Relaxed structures: MoReS2Se2

In MoReS2Se2, every Re atom was replaced by V or W. Each began in the structure of MoReS2Se2, and the atoms and the lattice relaxed within its symmetry.

MoVS2Se2 (P-6m2), held on the lattice of MoReS2Se2, spin-polarized, relaxed in PBE+D3(BJ) (GPAW):
{"group": "P-6m2", "cell": {"a": 3.254, "c": 12.143}, "sites": [["Mo", "1e", "2/3", "1/3", 0], ["S", "2i", "2/3", "1/3", 0.3801], ["Se", "2h", "1/3", "2/3", 0.1385], ["V", "1d", "1/3", "2/3", 0.5]]}
